Relaxed structures: Fe2Co3Ni3

The amount of Pd in Fe2Co3Ni3 was varied, by putting it in place of one Ni atom (next to 4 Co, 4 Fe and 4 Ni) in cells of 32 and 16 atoms. In each cell the atoms and the lattice relaxed.

Pd substituting for Ni (next to 4 Co, 4 Fe and 4 Ni) in Fe2Co3Ni3 (P-4m2), 16.7% Pd, spin-polarized, relaxed in PBEsol (Quantum ESPRESSO):
{"group": "I-42m", "cell": {"a": 5.029, "c": 13.804}, "sites": [["Co", "4e", 0, 0, 0.2473], ["Co", "8i", 0.2455, 0.2455, 0.3711], ["Fe", "4c", 0, 0.5, 0], ["Fe", "4d", 0, 0.5, 0.25], ["Ni", "2b", 0, 0, 0.5], ["Ni", "8i", 0.2446, 0.2446, 0.6268], ["Pd", "2a", 0, 0, 0]]}
